Relaxed structures: CdZnO2

In CdZnO2, every O atom was replaced by S or Se. Each began in the structure of CdZnO2, and the atoms and the lattice relaxed within its symmetry.

CdZnO2 (R3m), relaxed in AM05 (VASP):
{"group": "R3m", "cell": {"a": 3.376, "c": 34.077}, "sites": [["Cd", "3a", 0, 0, 0.0057], ["Cd", "3a", 0, 0, 0.2474], ["O", "3a", 0, 0, 0.0702], ["O", "3a", 0, 0, 0.3111], ["O", "3a", 0, 0, 0.5531], ["O", "3a", 0, 0, 0.8119], ["Zn", "3a", 0, 0, 0.4961], ["Zn", "3a", 0, 0, 0.7544]]}

CdZnO2 (R3m), relaxed in LDA (CP2K):
{"group": "R3m", "cell": {"a": 3.327, "c": 33.791}, "sites": [["Cd", "3a", 0, 0, 0.0061], ["Cd", "3a", 0, 0, 0.2476], ["O", "3a", 0, 0, 0.0705], ["O", "3a", 0, 0, 0.311], ["O", "3a", 0, 0, 0.5526], ["O", "3a", 0, 0, 0.8119], ["Zn", "3a", 0, 0, 0.4959], ["Zn", "3a", 0, 0, 0.7545]]}

CdZnS2 (R3m), relaxed in r2SCAN+rVV10 (our DFT code):
{"group": "R3m", "cell": {"a": 3.945, "c": 39.309}, "sites": [["Cd", "3a", 0, 0, 0.0043], ["Cd", "3a", 0, 0, 0.2479], ["S", "3a", 0, 0, 0.0684], ["S", "3a", 0, 0, 0.3117], ["S", "3a", 0, 0, 0.5556], ["S", "3a", 0, 0, 0.8122], ["Zn", "3a", 0, 0, 0.4967], ["Zn", "3a", 0, 0, 0.7532]]}

CdZnSe2 (R3m), relaxed in AM05 (VASP):
{"group": "R3m", "cell": {"a": 4.151, "c": 41.064}, "sites": [["Cd", "3a", 0, 0, 0.752], ["Cd", "3a", 0, 0, 0.9963], ["Se", "3a", 0, 0, 0.1876], ["Se", "3a", 0, 0, 0.4435], ["Se", "3a", 0, 0, 0.6881], ["Se", "3a", 0, 0, 0.9321], ["Zn", "3a", 0, 0, 0.2473], ["Zn", "3a", 0, 0, 0.503]]}

CdZnSe2 (R3m), relaxed in r2SCAN+rVV10 (our DFT code):
{"group": "R3m", "cell": {"a": 4.133, "c": 41.056}, "sites": [["Cd", "3a", 0, 0, 0.752], ["Cd", "3a", 0, 0, 0.996], ["Se", "3a", 0, 0, 0.1877], ["Se", "3a", 0, 0, 0.4438], ["Se", "3a", 0, 0, 0.6882], ["Se", "3a", 0, 0, 0.932], ["Zn", "3a", 0, 0, 0.2472], ["Zn", "3a", 0, 0, 0.5031]]}

CdZnSe2 (R3m), relaxed in LDA (CP2K):
{"group": "R3m", "cell": {"a": 4.095, "c": 40.609}, "sites": [["Cd", "3a", 0, 0, 0.0039], ["Cd", "3a", 0, 0, 0.2481], ["Se", "3a", 0, 0, 0.068], ["Se", "3a", 0, 0, 0.3119], ["Se", "3a", 0, 0, 0.5563], ["Se", "3a", 0, 0, 0.8123], ["Zn", "3a", 0, 0, 0.4968], ["Zn", "3a", 0, 0, 0.7526]]}
